Relaxed structures: CdMg5Te6

In CdMg5Te6, one Mg atom in 15 (site 3 of 3) was replaced by Al or Sb. All runs used one cell of 36 atoms, in which the atoms and the lattice relaxed.

Al substituting for Mg (site 3 of 3) in CdMg5Te6 (C2), 1 in 15, relaxed in LDA (VASP):
36
Lattice="-0.0062 -0.3411 7.1872 6.3133 -0.1628 3.5885 0.0251 20.433 -0.0265" pbc="T T T"
Te 1.257 12.008 1.894
Mg 1.374 16.969 2.223
Te 1.3 1.608 2.449
Mg 1.304 6.607 2.691
Te 3.493 15.252 3.341
Cd 0.168 10.047 3.571
Cd 4.334 10.057 3.551
Mg 3.49 20.255 3.578
Te 3.529 4.805 3.839
Mg 5.56 13.507 4.447
Mg 1.347 13.509 4.451
Te 5.58 18.532 4.703
Te 1.38 18.565 4.704
Mg 1.344 3.125 4.944
Al 5.558 3.127 4.941
Te 1.244 8.052 5.244
Te 5.435 8.109 5.245
Te 3.346 11.84 5.487
Mg 3.471 16.797 5.815
Te 3.516 1.456 6.036
Mg 3.443 6.431 6.29
Te 1.382 15.081 6.94
Te 5.596 15.088 6.942
Cd 2.248 9.874 7.158
Mg 1.357 20.078 7.177
Mg 5.582 20.085 7.162
Te 1.293 4.621 7.441
Te 5.568 4.65 7.357
Mg 3.452 13.338 8.042
Te 3.469 18.397 8.292
Mg 3.45 2.954 8.54
Te 3.329 7.881 8.831
Te 5.453 11.659 9.073
Mg 5.576 16.637 9.407
Te 5.557 1.251 9.702
Mg 5.535 6.275 9.902

Sb substituting for Mg (site 3 of 3) in CdMg5Te6 (C2), 1 in 15, relaxed in LDA (VASP):
36
Lattice="-0.0041 -0.3243 7.23 6.339 -0.1585 3.6116 0.0117 20.5535 0.0268" pbc="T T T"
Te 1.275 12.081 1.973
Mg 1.391 17.031 2.292
Te 1.397 1.532 2.505
Mg 1.268 6.745 2.677
Te 3.503 15.339 3.422
Cd 4.218 10.178 3.589
Cd 0.111 10.162 3.668
Mg 3.533 20.306 3.666
Te 3.45 4.913 3.831
Mg 1.356 13.598 4.536
Mg 5.584 13.574 4.545
Te 1.371 18.649 4.752
Te 5.602 18.608 4.755
Mg 1.359 3.15 4.978
Sb 5.584 3.151 4.972
Te 1.257 8.136 5.269
Te 5.479 8.252 5.268
Te 3.358 11.934 5.603
Mg 3.466 16.876 5.902
Te 3.391 1.351 6.131
Mg 3.513 6.566 6.304
Te 1.38 15.185 7.034
Te 5.608 15.177 7.017
Cd 2.193 9.957 7.237
Mg 5.591 20.15 7.19
Mg 1.321 20.141 7.276
Te 1.422 4.781 7.443
Te 5.599 4.758 7.497
Mg 3.463 13.439 8.156
Te 3.496 18.487 8.388
Mg 3.461 2.989 8.586
Te 3.374 7.971 8.891
Te 5.478 11.786 9.214
Mg 5.593 16.71 9.486
Te 5.571 1.225 9.656
Mg 5.572 6.409 10.035
